Crystal record: Mo2CoPt2CuAl2 (P-4m2)

This crystal was modelled from Ti2CoPt2CuAl2 (P-4m2) by replacing Ti by Mo.

The geometry is from r2SCAN (VASP, 500 eV cutoff) under symmetry constraints. Single-point runs followed with N12 (VASP). Values from the machine-learned potential MACE-MPA-0 follow a separate relaxation.

Computing times, on virtual CPUs of a shared AMD EPYC server
Method | k-points | One run
r2SCAN (VASP) | 8×8×6 | not given
r2SCAN (GPAW) | 8×8×6 | 3.4 min on 8 CPUs
N12 (VASP) | 8×8×6 | not given
MACE-MPA-0 | n/a | under 1 s on 1 CPU
PBEsol+DMFT (w2dynamics) | 8×8×6 | not given
One run is the wall time to compute the 8-atom cell from scratch, at fixed geometry with those k-points, plus any analysis of its bands, orbitals and charges, which differs between methods. DMFT's k-points and times are for primitive cells, which can have fewer atoms, and one run covers its bands and all the iterations of its loop.

A machine-learned potential finds that this structure, once disturbed, distorts and gains at least 72 meV per atom. The properties listed below are for a state with no moment on Co. N12 is a nonseparable gradient functional of the Minnesota family, fitted to molecules and solids. The density of states is a broadened average over interpolated bands, and can be 20% or more from the value at the Fermi level itself. A review of the runs doubts the density of states, volume per atom and formation energy from r2SCAN (VASP), as a missing or small moment may come from starting with too little spin, or none.

The crystal is tetragonal (P-4m2). Its primitive cell in JSON:
{"lattice_angstrom": [[0.0, 4.587, 0.0], [0.0, 0.0, 4.587], [5.4119, 0.0, 0.0]], "species": ["Al", "Al", "Mo", "Mo", "Co", "Cu", "Pt", "Pt"], "fractional": [[0.0, 0.5, 0.7378], [0.5, 0.0, 0.2622], [0.0, 0.5, 0.2273], [0.5, 0.0, 0.7727], [0.0, 0.0, 0.0], [0.5, 0.5, 0.5], [0.5, 0.5, 0.0], [0.0, 0.0, 0.5]]}

At 0 K, MACE-MPA-0 finds it unstable, with imaginary vibration at the zone centre (down to 107i cm⁻¹).

Property | Method and value
Formation energy (eV/atom) | r2SCAN gives −0.152, MACE-MPA-0 gives −0.195
Volume per atom (Å³) | r2SCAN gives 14.23, MACE-MPA-0 gives 14.40
Density of states at E_F (states/eV per atom) | r2SCAN gives 0.98, N12 gives 1.10

It has no band gap in r2SCAN. The force field EAM has no result, as it relaxes the parent to another structure. Dynamical mean-field theory (PBEsol+DMFT in w2dynamics; U = 7.3 eV and J = 0.88 eV on Co d; U = 3.2 eV and J = 0.53 eV on Mo d) describes the paramagnet at 600 K. Such results depend on U and J. The paramagnet is a Fermi liquid. It has a mass enhancement of 1.4 and no large unscreened d moment.